Relaxed structures: ScTaO4

In ScTaO4, every Sc atom was replaced by Al, Ti, Y or Lu. Each began in the structure of ScTaO4, and the atoms and the lattice relaxed within its symmetry.

LuTaO4 (I-4m2), held on the lattice of ScTaO4, relaxed in PBE (VASP):
{"group": "I-4m2", "cell": {"a": 3.954, "c": 10.364}, "sites": [["Lu", "2a", 0, 0, 0], ["O", "4e", 0, 0, 0.2239], ["O", "4f", 0, 0.5, 0.5614], ["Ta", "2d", 0, 0.5, 0.75]]}
